Relaxed structures: La5As4Bi

One point defect at a time was put into La5As4Bi: La vacancy (next to 5 As and 1 Bi); Bi interstitial. The perfect cell has 30 atoms. Its lattice was held, and the atoms relaxed.

A neutral La vacancy (next to 5 As and 1 Bi) in La5As4Bi (I4/mmm), 30-atom cell, relaxed in r2SCAN:
29
Lattice="4.4583 4.4583 0 8.9165 -4.4583 0 2.2291 2.2291 -15.7176" pbc="T T T"
La 2.235 2.233 -15.684
La 11.179 2.163 -15.662
La 6.623 2.261 -15.662
Bi 8.879 0.001 -15.627
Bi 8.919 4.419 -15.627
As 2.24 2.238 -12.558
As 11.185 2.191 -12.487
As 6.651 2.266 -12.487
La 8.92 0 -12.348
La 4.467 4.465 -12.277
La 8.918 4.46 -12.348
As 4.475 -0.002 -9.309
As 8.916 0.015 -9.309
La 2.24 2.238 -9.321
La 6.708 2.223 -9.31
La 11.141 2.248 -9.31
As 4.47 4.468 -9.341
As 2.256 2.254 -6.337
La 8.974 -0.033 -6.194
La 4.427 0.055 -6.194
As 6.693 2.248 -6.217
As 11.166 2.232 -6.217
La 4.481 4.479 -6.205
La 6.7 -2.216 -3.187
La 6.702 2.239 -3.187
As 4.454 -0.008 -3.022
As 8.911 -0.006 -3.022
As 4.512 4.51 -2.995
Bi 2.01 2.008 -2.635

A neutral La vacancy (next to 5 As and 1 Bi) in La5As4Bi (I4/mmm), 30-atom cell, relaxed in PBEsol:
29
Lattice="4.3925 4.3925 0 8.785 -4.3925 0 2.1962 2.1962 -15.4828" pbc="T T T"
Bi 8.732 0.031 -15.391
La 11.058 2.1 -15.421
La 6.494 2.271 -15.421
Bi 8.817 4.338 -15.391
La 6.581 6.58 -15.43
As 2.205 2.203 -12.352
As 6.558 2.23 -12.303
As 11.017 2.163 -12.303
La 8.788 0.002 -12.162
La 8.788 4.393 -12.162
La 4.399 4.398 -12.121
As 4.407 0 -9.161
As 8.787 0.013 -9.161
La 2.205 2.204 -9.177
La 6.606 2.194 -9.176
La 10.98 2.212 -9.176
As 4.402 4.401 -9.197
As 2.22 2.219 -6.195
La 4.375 0.041 -6.099
La 8.828 -0.019 -6.099
As 6.594 2.214 -6.126
As 11.001 2.2 -6.126
La 4.415 4.413 -6.103
La 6.599 -2.182 -3.135
La 6.604 2.204 -3.135
As 4.393 -0.009 -2.977
As 8.778 -0.001 -2.977
As 4.406 4.404 -2.953
Bi 2.01 2.008 -2.701

A neutral Bi interstitial in La5As4Bi (I4/mmm), 30-atom cell, relaxed in r2SCAN:
31
Lattice="4.4583 4.4583 0 8.9165 -4.4583 0 2.2291 2.2291 -15.7176" pbc="T T T"
Bi 4.515 4.432 -15.694
La 2.283 2.202 -15.637
La 11.186 2.213 -15.612
Bi 8.961 -0.023 -15.52
La 6.733 2.202 -15.403
As 11.121 -2.179 -12.477
As 11.119 2.274 -12.452
La 13.334 0.067 -12.384
As 6.654 2.276 -12.425
La 8.882 4.514 -12.428
La 8.9 0.04 -12.325
As 4.375 0.101 -9.475
La 11.047 -2.1 -9.411
As 13.292 0.121 -9.354
La 6.612 2.342 -9.401
La 11.066 2.333 -9.422
As 8.838 0.104 -9.308
La 4.234 0.353 -6.551
As 6.473 2.341 -6.41
As 11.252 2.3 -6.353
As 10.981 -2.044 -6.311
La 13.351 0.067 -6.272
La 8.833 0.125 -6.24
As 9.412 2.705 -4.848
La 11.065 -2.095 -3.258
La 6.818 2.271 -3.32
As 4.572 4.382 -3.152
La 6.969 -2.396 -2.987
As 8.917 -0.101 -2.995
Bi 4.514 0.172 -2.957
Bi 6.728 2.208 0

A neutral Bi interstitial in La5As4Bi (I4/mmm), 30-atom cell, relaxed in PBEsol:
31
Lattice="4.3925 4.3925 0 8.785 -4.3925 0 2.1962 2.1962 -15.4828" pbc="T T T"
Bi 4.451 4.359 -15.469
La 2.247 2.167 -15.41
La 11.034 2.183 -15.378
Bi 8.838 -0.016 -15.293
La 6.633 2.163 -15.166
As 10.956 -2.149 -12.307
As 10.954 2.24 -12.281
La 13.138 0.062 -12.202
As 6.557 2.242 -12.239
La 8.751 4.446 -12.249
La 8.767 0.038 -12.14
La 10.887 -2.074 -9.273
As 4.316 0.107 -9.337
La 6.52 2.315 -9.257
La 10.895 2.298 -9.28
As 8.7 0.098 -9.166
As 13.091 0.121 -9.209
La 4.193 0.356 -6.444
As 6.404 2.327 -6.304
As 10.823 -2.013 -6.22
La 8.697 0.102 -6.155
La 13.156 0.074 -6.176
As 11.059 2.27 -6.244
As 9.203 2.621 -4.763
La 6.707 2.244 -3.26
La 10.911 -2.059 -3.216
As 4.513 4.315 -3.091
La 6.875 -2.347 -2.956
As 8.796 -0.076 -2.947
Bi 4.458 0.165 -2.893
Bi 6.627 2.167 -0.014
